Relaxed structures: LiNiO6I

In LiNiO6I, every I atom was replaced by Cl or Br. Each began in the structure of LiNiO6I, and the atoms and the lattice relaxed within its symmetry.

LiNiO6Br (P312), held on the lattice of LiNiO6I, relaxed in PBE (VASP) (doubtful):
{"group": "P312", "cell": {"a": 4.969, "c": 4.825}, "sites": [["Br", "1b", 0, 0, 0.5], ["Li", "1c", "1/3", "2/3", 0], ["Ni", "1f", "2/3", "1/3", 0.5], ["O", "6l", 0.3241, 0.0355, 0.7128]]}
